Computed properties of Mg4PdGa (I422)

Mg4PdGa was built from Mg4PdAl (I422) by replacing Al by Ga.

How was it computed?
r2SCAN: meta-GGA DFT (our DFT code), gave the structure
HSE06: hybrid DFT (our DFT code), relaxed for itself
PBEsol: plane-wave DFT (our DFT code), relaxed for itself
RPA@r2SCAN: random-phase approximation (VASP), at the r2SCAN geometry

Computing times, on virtual CPUs of a shared AMD EPYC server
Method | k-points | One run
r2SCAN (our DFT code) | 9×9×9 | 62 s on 1 CPU
PBEsol (our DFT code) | 9×9×9 | 50 s on 1 CPU
revTPSS (VASP) | 9×9×9 | not given
rMS-RPBEl (VASP) | 9×9×9 | not given
HSE12s+SOC (our DFT code) | 7×7×7 | 2.6 min on 16 CPUs
HSE06 (our DFT code) | 7×7×7 | 66 s on 4 CPUs
RPA@r2SCAN (VASP) | n/a | not given
One run is the wall time to compute the 6-atom cell from scratch, at fixed geometry with those k-points, plus any analysis of its bands, orbitals and charges, which differs between methods. The RPA's time for a cell covers about twenty starts of its program, on the primitive cell and several k-meshes, which count as one run.

The RPA's numerical error is about 5 meV per atom in a crystal with a clear gap and 15 in one without, or at times three times that, so it doesn't resolve smaller differences. HSE06 tends to make a metal's bands too wide and its moments too large, so a GGA is often nearer to measurement. The density of states is a broadened average over interpolated bands, and can be 20% or more from the value at the Fermi level itself.

Where are the atoms?
data_Mg4PdGa
_symmetry_space_group_name_H-M 'I422'
_symmetry_Int_Tables_number 97
_cell_length_a 6.646
_cell_length_b 6.646
_cell_length_c 5.206
_cell_angle_alpha 90
_cell_angle_beta 90
_cell_angle_gamma 90
loop_
_atom_site_label
_atom_site_fract_x
_atom_site_fract_y
_atom_site_fract_z
Mg1 0.1632 0.3368 0.25
Ga1 0 0 0.5
Pd1 0 0 0

What does the calculation predict?
Property | r2SCAN | HSE06 | PBEsol | RPA@r2SCAN
Formation energy (eV/atom) | −0.362 | −0.408 | −0.357 | −0.356
Volume per atom (Å³) | 19.16 | 19.41 | 19.03 | n/a
Bulk modulus (GPa) | n/a | n/a | 62 | n/a
Density of states at E_F (states/eV per atom) | 0.31 | 0.28 | 0.33 | n/a
Highest phonon at Γ (cm⁻¹) | 269 | 265 | 265 | n/a

It has no band gap in r2SCAN, and the states at the Fermi level are mainly Mg p, Ga p and Mg s. It has none in HSE12s+SOC or HSE06 either.

What is known of its stability?
At 0 K, r2SCAN finds no imaginary vibration at the zone centre, though HSE06 finds almost no stiffness against one strain.